Relaxed structures: KBiSTe

Superlattices of KBiSTe and KSbSTe were built with (100) interfaces. Each has n planes of Bi and then n of Sb, and n was varied. Indices refer to the conventional cell of the ordered crystal (P21/m). Each stands free: its atoms and lattice relaxed, so the two kinds of layer share one in-plane lattice. The two pure crystals are given unstrained, in the same structure.

K2BiSbS2Te2 (Pm), 3 + 3 superlattice, relaxed in PBEsol (VASP):
{"group": "Pm", "cell": {"a": 8.083, "b": 4.273, "c": 21.166, "beta": 93.09}, "sites": [["Bi", "1a", 0.3435, 0, 0.8476], ["Bi", "1a", 0.6776, 0, 0.1854], ["Bi", "1b", 0.4902, 0.5, 0.0058], ["K", "1a", 0.0066, 0, 0.9973], ["K", "1a", 0.3377, 0, 0.3335], ["K", "1a", 0.6726, 0, 0.6622], ["K", "1b", 0.1589, 0.5, 0.1939], ["K", "1b", 0.494, 0.5, 0.5241], ["K", "1b", 0.8274, 0.5, 0.8558], ["S", "1a", 0.2799, 0, 0.5967], ["S", "1a", 0.6231, 0, 0.9321], ["S", "1a", 0.9533, 0, 0.2696], ["S", "1b", 0.2103, 0.5, 0.9219], ["S", "1b", 0.5499, 0.5, 0.2611], ["S", "1b", 0.8868, 0.5, 0.5907], ["Sb", "1a", 0.0129, 0, 0.5175], ["Sb", "1b", 0.1537, 0.5, 0.6694], ["Sb", "1b", 0.8215, 0.5, 0.3405], ["Te", "1a", 0.0225, 0, 0.7545], ["Te", "1a", 0.3519, 0, 0.0942], ["Te", "1a", 0.6904, 0, 0.4253], ["Te", "1b", 0.1413, 0.5, 0.4327], ["Te", "1b", 0.4796, 0.5, 0.7598], ["Te", "1b", 0.8142, 0.5, 0.0972]]}
